Relaxed structures: AuSnBi2

In AuSnBi2, one Bi atom in 16 (5-fold site) was replaced by Mn or Sb. All runs used one cell of 32 atoms, in which the atoms and the lattice relaxed.

AuSnBi2 (P4/nmm), relaxed in r2SCAN:
{"group": "P4/nmm", "origin": 2, "cell": {"a": 4.0, "c": 14.573}, "sites": [["Au", "2c", 0.25, 0.25, 0.891], ["Bi", "2c", 0.25, 0.25, 0.4063], ["Bi", "2c", 0.25, 0.25, 0.6946], ["Sn", "2c", 0.25, 0.25, 0.0818]]}

AuSnBi2 (P4/nmm), relaxed in PBEsol:
{"group": "P4/nmm", "origin": 2, "cell": {"a": 3.958, "c": 14.273}, "sites": [["Au", "2c", 0.25, 0.25, 0.8875], ["Bi", "2c", 0.25, 0.25, 0.4184], ["Bi", "2c", 0.25, 0.25, 0.6899], ["Sn", "2c", 0.25, 0.25, 0.0829]]}

AuSnBi2 (P4/nmm), relaxed in r2SCAN+rVV10:
{"group": "P4/nmm", "origin": 2, "cell": {"a": 3.976, "c": 14.399}, "sites": [["Au", "2c", 0.25, 0.25, 0.8901], ["Bi", "2c", 0.25, 0.25, 0.4098], ["Bi", "2c", 0.25, 0.25, 0.6932], ["Sn", "2c", 0.25, 0.25, 0.0827]]}

Mn substituting for Bi (5-fold site) in AuSnBi2 (P4/nmm), 1 in 16, spin-polarized, relaxed in r2SCAN:
{"group": "I4mm", "cell": {"a": 7.965, "c": 29.012}, "sites": [["Au", "2a", 0, 0, 0.4387], ["Au", "2a", 0, 0, 0.943], ["Au", "4b", 0, 0.5, 0.4468], ["Au", "8c", 0.2493, 0.2493, 0.5537], ["Bi", "2a", 0, 0, 0.2014], ["Bi", "2a", 0, 0, 0.3407], ["Bi", "2a", 0, 0, 0.707], ["Bi", "4b", 0, 0.5, 0.2043], ["Bi", "4b", 0, 0.5, 0.3498], ["Bi", "8c", 0.2309, 0.2309, 0.8012], ["Bi", "8c", 0.2489, 0.2489, 0.6527], ["Mn", "2a", 0, 0, 0.8499], ["Sn", "2a", 0, 0, 0.0416], ["Sn", "2a", 0, 0, 0.535], ["Sn", "4b", 0, 0.5, 0.0417], ["Sn", "8c", 0.2497, 0.2497, 0.9567]]}

Mn substituting for Bi (5-fold site) in AuSnBi2 (P4/nmm), 1 in 16, spin-polarized, relaxed in PBEsol:
{"group": "I4mm", "cell": {"a": 8.008, "c": 27.296}, "sites": [["Au", "2a", 0, 0, 0.4392], ["Au", "2a", 0, 0, 0.9332], ["Au", "4b", 0, 0.5, 0.4504], ["Au", "8c", 0.2486, 0.2486, 0.0535], ["Bi", "2a", 0, 0, 0.2066], ["Bi", "2a", 0, 0, 0.3366], ["Bi", "2a", 0, 0, 0.7129], ["Bi", "4b", 0, 0.5, 0.2122], ["Bi", "4b", 0, 0.5, 0.348], ["Bi", "8c", 0.2331, 0.2331, 0.7965], ["Bi", "8c", 0.2497, 0.2497, 0.1571], ["Mn", "2a", 0, 0, 0.8367], ["Sn", "2a", 0, 0, 0.0385], ["Sn", "2a", 0, 0, 0.5404], ["Sn", "4b", 0, 0.5, 0.0512], ["Sn", "8c", 0.2479, 0.2479, 0.9509]]}

Mn substituting for Bi (5-fold site) in AuSnBi2 (P4/nmm), 1 in 16, spin-polarized, relaxed in r2SCAN+rVV10:
{"group": "I4mm", "cell": {"a": 7.928, "c": 28.615}, "sites": [["Au", "2a", 0, 0, 0.4385], ["Au", "2a", 0, 0, 0.9424], ["Au", "4b", 0, 0.5, 0.4468], ["Au", "8c", 0.2494, 0.2494, 0.5539], ["Bi", "2a", 0, 0, 0.2028], ["Bi", "2a", 0, 0, 0.3399], ["Bi", "2a", 0, 0, 0.709], ["Bi", "4b", 0, 0.5, 0.206], ["Bi", "4b", 0, 0.5, 0.3491], ["Bi", "8c", 0.2321, 0.2321, 0.7995], ["Bi", "8c", 0.2491, 0.2491, 0.6534], ["Mn", "2a", 0, 0, 0.8488], ["Sn", "2a", 0, 0, 0.0422], ["Sn", "2a", 0, 0, 0.5357], ["Sn", "4b", 0, 0.5, 0.0428], ["Sn", "8c", 0.2498, 0.2498, 0.956]]}

Sb substituting for Bi (5-fold site) in AuSnBi2 (P4/nmm), 1 in 16, relaxed in r2SCAN:
{"group": "I4mm", "cell": {"a": 7.992, "c": 29.087}, "sites": [["Au", "2a", 0, 0, 0.4456], ["Au", "2a", 0, 0, 0.9408], ["Au", "4b", 0, 0.5, 0.4459], ["Au", "8c", 0.249, 0.249, 0.0543], ["Bi", "2a", 0, 0, 0.2053], ["Bi", "2a", 0, 0, 0.3472], ["Bi", "2a", 0, 0, 0.7023], ["Bi", "4b", 0, 0.5, 0.2032], ["Bi", "4b", 0, 0.5, 0.3482], ["Bi", "8c", 0.2463, 0.2463, 0.7987], ["Bi", "8c", 0.2489, 0.2489, 0.1527], ["Sb", "2a", 0, 0, 0.8463], ["Sn", "2a", 0, 0, 0.0368], ["Sn", "2a", 0, 0, 0.5413], ["Sn", "4b", 0, 0.5, 0.0413], ["Sn", "8c", 0.2499, 0.2499, 0.9587]]}

Sb substituting for Bi (5-fold site) in AuSnBi2 (P4/nmm), 1 in 16, relaxed in PBEsol:
{"group": "I4mm", "cell": {"a": 7.906, "c": 28.487}, "sites": [["Au", "2a", 0, 0, 0.4444], ["Au", "2a", 0, 0, 0.9386], ["Au", "4b", 0, 0.5, 0.4443], ["Au", "8c", 0.2487, 0.2487, 0.056], ["Bi", "2a", 0, 0, 0.2131], ["Bi", "2a", 0, 0, 0.3451], ["Bi", "2a", 0, 0, 0.7068], ["Bi", "4b", 0, 0.5, 0.2094], ["Bi", "4b", 0, 0.5, 0.3456], ["Bi", "8c", 0.2464, 0.2464, 0.7923], ["Bi", "8c", 0.2473, 0.2473, 0.1551], ["Sb", "2a", 0, 0, 0.8435], ["Sn", "2a", 0, 0, 0.037], ["Sn", "2a", 0, 0, 0.5424], ["Sn", "4b", 0, 0.5, 0.0421], ["Sn", "8c", 0.2494, 0.2494, 0.9581]]}

Sb substituting for Bi (5-fold site) in AuSnBi2 (P4/nmm), 1 in 16, relaxed in r2SCAN+rVV10:
{"group": "I4mm", "cell": {"a": 7.943, "c": 28.753}, "sites": [["Au", "2a", 0, 0, 0.4454], ["Au", "2a", 0, 0, 0.9402], ["Au", "4b", 0, 0.5, 0.4455], ["Au", "8c", 0.2488, 0.2488, 0.0547], ["Bi", "2a", 0, 0, 0.2075], ["Bi", "2a", 0, 0, 0.3467], ["Bi", "2a", 0, 0, 0.7036], ["Bi", "4b", 0, 0.5, 0.205], ["Bi", "4b", 0, 0.5, 0.3474], ["Bi", "8c", 0.2466, 0.2466, 0.7968], ["Bi", "8c", 0.2484, 0.2484, 0.1534], ["Sb", "2a", 0, 0, 0.8453], ["Sn", "2a", 0, 0, 0.0371], ["Sn", "2a", 0, 0, 0.542], ["Sn", "4b", 0, 0.5, 0.0418], ["Sn", "8c", 0.2498, 0.2498, 0.9582]]}
